Relaxed structures: Y2PtGa8

One point defect at a time was put into Y2PtGa8: Ga vacancy (site 2 of 3); Ga vacancy (site 3 of 3). The perfect cell has 33 atoms. Its lattice was held, and the atoms relaxed.

A neutral Ga vacancy (site 2 of 3) in Y2PtGa8 (P4/mmm), 33-atom cell, relaxed in r2SCAN:
{"group": "Cmm2", "cell": {"a": 6.106, "b": 18.319, "c": 11.017}, "sites": [["Ga", "2b", 0, 0.5, 0.7008], ["Ga", "4c", 0.25, 0.25, 0.1246], ["Ga", "4c", 0.25, 0.25, 0.5003], ["Ga", "4c", 0.25, 0.25, 0.8737], ["Ga", "4e", 0, 0.1647, 0.3025], ["Ga", "4e", 0, 0.1659, 0.6875], ["Ga", "8f", 0.238, 0.4208, 0.1286], ["Ga", "8f", 0.2463, 0.4178, 0.499], ["Ga", "8f", 0.2485, 0.0837, 0.8764], ["Pt", "2a", 0, 0, 0.9989], ["Pt", "4e", 0, 0.3327, 0.9988], ["Y", "2a", 0, 0, 0.3111], ["Y", "2a", 0, 0, 0.691], ["Y", "4e", 0, 0.3318, 0.3103], ["Y", "4e", 0, 0.3334, 0.6905]]}

A neutral Ga vacancy (site 2 of 3) in Y2PtGa8 (P4/mmm), 33-atom cell, relaxed in PBEsol:
{"group": "Cmm2", "cell": {"a": 6.066, "b": 18.197, "c": 10.935}, "sites": [["Ga", "2b", 0, 0.5, 0.6972], ["Ga", "4c", 0.25, 0.25, 0.1262], ["Ga", "4c", 0.25, 0.25, 0.5001], ["Ga", "4c", 0.25, 0.25, 0.8726], ["Ga", "4e", 0, 0.1648, 0.3062], ["Ga", "4e", 0, 0.1658, 0.6853], ["Ga", "8f", 0.2391, 0.4205, 0.1304], ["Ga", "8f", 0.2452, 0.4182, 0.4982], ["Ga", "8f", 0.2488, 0.0836, 0.8752], ["Pt", "2a", 0, 0, 0.9994], ["Pt", "4e", 0, 0.3329, 0.9993], ["Y", "2a", 0, 0, 0.3112], ["Y", "2a", 0, 0, 0.6906], ["Y", "4e", 0, 0.3316, 0.3105], ["Y", "4e", 0, 0.3334, 0.6902]]}

A neutral Ga vacancy (site 3 of 3) in Y2PtGa8 (P4/mmm), 33-atom cell, relaxed in r2SCAN:
32
Lattice="4.3178 4.3178 0 -4.3178 8.6355 0 0 0 11.0172" pbc="T T T"
Pt 0 8.636 0.033
Ga 2.159 4.318 1.35
Ga -0.12 6.484 1.398
Ga 2.212 8.414 1.358
Ga -2.212 8.857 1.358
Ga 0.12 10.787 1.398
Ga 2.152 2.181 3.326
Ga -2.159 6.477 3.317
Ga 2.166 6.454 3.326
Y -0.001 0.006 3.386
Y 0.001 4.312 3.386
Y 0 8.636 3.406
Ga 0 2.159 5.452
Ga 2.159 4.318 5.495
Ga -2.146 4.411 5.484
Ga 0.141 6.48 5.49
Ga -2.172 8.543 5.484
Ga -0.141 10.791 5.49
Y -0.007 0.031 7.601
Y 0.007 4.287 7.601
Ga -2.159 6.477 7.624
Y 0 8.636 7.579
Ga 2.157 2.16 7.721
Ga 2.161 6.476 7.721
Ga -0.023 6.504 9.62
Ga -2.154 8.638 9.646
Ga 2.154 8.633 9.646
Ga 0.023 10.767 9.62
Ga 2.159 4.318 9.661
Ga 0 2.159 9.914
Pt -0.006 4.401 10.999
Pt 0.006 12.87 10.999

A neutral Ga vacancy (site 3 of 3) in Y2PtGa8 (P4/mmm), 33-atom cell, relaxed in PBEsol:
32
Lattice="4.2891 4.2891 0 -4.2891 8.5781 0 0 0 10.9348" pbc="T T T"
Pt 0 8.578 0.033
Ga 2.145 4.289 1.356
Ga -0.132 6.442 1.405
Ga 2.196 8.347 1.361
Ga -2.196 8.809 1.361
Ga 0.132 10.715 1.405
Ga 2.138 2.17 3.332
Ga -2.145 6.434 3.344
Ga 2.151 6.408 3.332
Y 0.001 0.01 3.363
Y -0.001 4.279 3.363
Y 0 8.578 3.386
Ga 0 2.145 5.421
Ga -2.133 4.323 5.446
Ga 0.085 6.429 5.449
Ga -2.156 8.544 5.446
Ga -0.085 10.727 5.449
Ga 2.145 4.289 5.456
Y -0.007 0.027 7.547
Y 0.007 4.262 7.547
Ga -2.145 6.434 7.523
Y 0 8.578 7.52
Ga 2.139 2.144 7.619
Ga 2.151 6.434 7.619
Ga -0.009 6.461 9.536
Ga 0.009 10.696 9.536
Ga -2.148 4.299 9.558
Ga 2.145 4.289 9.575
Ga -2.141 8.568 9.558
Ga 0 2.145 9.807
Pt -0.004 4.369 10.922
Pt 0.004 12.787 10.922
